Tetragonal Ag2ZnGa from first principles

This crystal was derived from Ag2ZnIn (I-4m2) by replacing In by Ga.

Our DFT code relaxed the cell in r2SCAN, with our DFT code's soft PAW datasets, plane waves to 500 eV, Gaussian smearing of 0.1 eV. A copy was also relaxed with PBEsol (our DFT code).

Computing times, on virtual CPUs of a shared AMD EPYC server
Method | k-points | One run
r2SCAN (our DFT code) | 13×13×13 | 65 s on 1 CPU
PBEsol (our DFT code) | 13×13×13 | 54 s on 1 CPU
r2SCAN+D3(BJ) (GPAW) | 13×13×13 | not given
HSE06 (our DFT code) | 11×11×11 | 64 s on 8 CPUs
HSE03 (our DFT code) | 11×11×11 | 68 s on 8 CPUs
One run is the wall time to compute the 4-atom cell from scratch, at fixed geometry with those k-points, plus any analysis of its bands, orbitals and charges, which differs between methods.

The plasma energy is the unscreened one, from the bands' slopes on the Fermi surface, which was sampled on a fine grid of its own, and not on the k-mesh. It is not the plasmon's energy, which is shifted by transitions between bands. Among metals that have been measured, Drude fits to optical data mostly come within 10% of such values for simple and noble metals. They are up to about 40% lower for transition metals and their compounds, and lower still for strongly correlated ones. The mean over directions is a root mean square. The resistivity is only the part that phonons cause in a perfect, ordered crystal, by the Boltzmann equation with harmonic phonons and no thermal expansion. In tests, half of 74 compounds measured 1.1 to 2 times r2SCAN's value, or 1.2 to 2.1 times PBEsol's, in part from their defects. A quarter measured more, carbides often several times as much, and a few about a third less than was computed. The mean over directions is the inverse of the mean conductivity, and is near a polycrystal's value.

The crystal is tetragonal (I-4m2). Its primitive cell in POSCAR format:
Ag2ZnGa
1.0
-2.0102 2.0102 4.0152
2.0102 -2.0102 4.0152
2.0102 2.0102 -4.0152
Zn Ag Ga
1 2 1
Direct
0.5 0.5 0
0 0 0
0.25 0.75 0.5
0.75 0.25 0.5

Method | Formation energy (eV/atom) | Volume per atom (Å³) | Resistivity from phonons at 300 K (mean over directions), in μΩ cm | Drude plasma energy (mean over directions), in eV
r2SCAN | 0.028 | 16.23 | 13.5 | 7.18
PBEsol | −0.032 | 15.81 | 13.0 | 7.05

It has no band gap in r2SCAN. It has none in HSE06 or HSE03 either. SOGGA11 in the program VASP disagrees on the volume per atom, giving 17.49 Å³.

At 0 K, r2SCAN finds no imaginary vibration in a supercell of 256 atoms. In r2SCAN it is unstable against its elements.